Relaxed structures: In2GaP3

Films of In2GaP3 with (100) faces were cut to different thicknesses. Each has the bulk's composition, and bare surfaces. Indices refer to the conventional cell of the ordered crystal (Imm2). The in-plane lattice was held at the bulk's, and all atoms relaxed.

The (100) surface of In2GaP3 (Imm2), 4.0 Å film, relaxed in PBEsol (VASP):
12
Lattice="12.1476 0 0 0 5.7434 0 0 0 15.0213" pbc="T T F"
P 4.177 4.016 6.29
P 7.971 4.016 6.29
P 0 4.24 6.252
In 2.019 3.097 7.206
Ga 6.074 3.072 7.244
In 10.128 3.097 7.206
Ga 0 0.2 7.777
In 4.054 0.225 7.815
In 8.093 0.225 7.815
P 1.897 1.145 8.731
P 10.251 1.145 8.731
P 6.074 1.368 8.77

The (100) surface of In2GaP3 (Imm2), 6.1 Å film, relaxed in PBEsol (VASP):
18
Lattice="12.1476 0 0 0 5.7434 0 0 0 17.0427" pbc="T T F"
P 4.184 4.254 6.245
P 7.964 4.254 6.245
P 0 4.464 6.351
In 2.043 3.071 6.824
In 10.104 3.071 6.824
Ga 6.074 3.092 6.903
P 1.933 1.163 8.521
P 10.214 1.163 8.521
P 6.074 1.38 8.521
Ga 0 5.489 8.521
In 4.077 5.503 8.521
In 8.071 5.503 8.521
Ga 6.074 3.092 10.139
In 2.043 3.071 10.219
In 10.104 3.071 10.219
P 0 4.464 10.692
P 4.184 4.254 10.797
P 7.964 4.254 10.797

The (100) surface of In2GaP3 (Imm2), 8.1 Å film, relaxed in PBEsol (VASP):
24
Lattice="12.1476 0 0 0 5.7434 0 0 0 19.064" pbc="T T F"
P 4.196 4.237 6.236
P 7.951 4.237 6.236
P 0 4.474 6.326
In 2.042 3.143 6.94
In 10.105 3.143 6.94
Ga 6.074 3.13 7.029
Ga 0 5.61 8.391
In 4.081 5.603 8.39
In 8.067 5.603 8.39
P 1.934 1.227 8.555
P 10.214 1.227 8.555
P 6.074 1.442 8.634
P 0 4.314 10.43
P 4.14 4.099 10.509
P 8.007 4.099 10.509
In 1.993 2.731 10.674
Ga 6.074 2.739 10.673
In 10.155 2.731 10.674
Ga 0 0.258 12.035
In 4.032 0.271 12.124
In 8.116 0.271 12.124
P 6.074 1.602 12.738
P 1.877 1.366 12.828
P 10.27 1.366 12.828
